Rb3NiSb4 (Cmcm)

The starting structure is that of K3LiPb4 (Cmcm), with Li replaced by Ni, Pb replaced by Sb, and K replaced by Rb.

Method
VASP relaxed the atoms and the lattice in PBE, with PBE PAW potentials (Ni_pv, Rb_sv, Sb), a 520 eV cutoff, Gaussian smearing of 0.1 eV and 4×4×3 k-points along the computed cell's own vectors. The spins are collinear and spin–orbit coupling is left out, so no moment has an orbital part. An atom's moment is the part within a sphere round it, so the atoms' moments needn't add up to the cell's.

Computing times, on virtual CPUs of a shared Intel Xeon server
Method | k-points | Work | Runs | Total CPU time
PBE (VASP) | 4×4×3 | 1 cell of 16 atoms, relaxed | 5 | 3.6 h
A total includes any relaxation, mostly from another method's geometry, and further runs for band edges, spin states, other properties or references, whose cells and meshes can differ.

A machine-learned potential finds that the relaxed structure, once disturbed, distorts and gains about 71 meV per atom or more. The atoms moved far, or the cell changed much in shape, as it relaxed. So its bonds may not be those of the starting structure. The PBE formation energy is against the pure elements, each relaxed by the same method, and has no fitted corrections. In a test on known compounds, such values lay typically 0.05 eV per atom from measured enthalpies, and over 0.18 in one case of ten. It doesn't show whether the crystal is stable against other compounds.

Structure
The crystal is orthorhombic (Cmcm). Its 16-atom cell in JSON:
{"lattice_angstrom": [[3.616, -10.3632, 0.0], [3.616, 10.3632, 0.0], [0.0, 0.0, 8.7028]], "species": ["Ni", "Ni", "Rb", "Rb", "Rb", "Rb", "Rb", "Rb", "Sb", "Sb", "Sb", "Sb", "Sb", "Sb", "Sb", "Sb"], "fractional": [[0.0, 0.0, 0.5], [0.0, 0.0, 0.0], [0.2149, 0.7851, 0.75], [0.7851, 0.2149, 0.25], [0.5985, 0.4015, 0.4688], [0.4015, 0.5985, 0.5312], [0.4015, 0.5985, 0.9688], [0.5985, 0.4015, 0.0312], [0.2285, 0.1573, 0.75], [0.7715, 0.8427, 0.25], [0.8427, 0.7715, 0.75], [0.1573, 0.2285, 0.25], [0.8816, 0.1184, 0.5877], [0.1184, 0.8816, 0.4123], [0.1184, 0.8816, 0.0877], [0.8816, 0.1184, 0.9123]]}

Spin moments in μB, in the same order of atoms:
PBE: 0.00 0.00 0.00 0.00 0.00 0.00 0.00 0.00 0.00 0.00 0.00 0.00 0.00 0.00 0.00 0.00

Results
Net spin moment of the 16-atom cell: PBE gives 0.00 μB
Formation energy: PBE gives −0.180 eV/atom
Volume: PBE gives 40.77 Å³ per atom

In PBE the state given has no atom with a moment of 0.1 μB or more, and no gap or one of under 0.1 eV. Its spins started with sizes of 1.5 μB on Ni. The crystal was first relaxed from a start with parallel spins, and one other pattern of signs was then tried at that geometry. That ended with much the same moments as the first. An order that wasn't tried may lie lower. The relaxation kept the symmetry of the atoms and their starting spins. Any distortions of under 0.02 Å were then averaged out.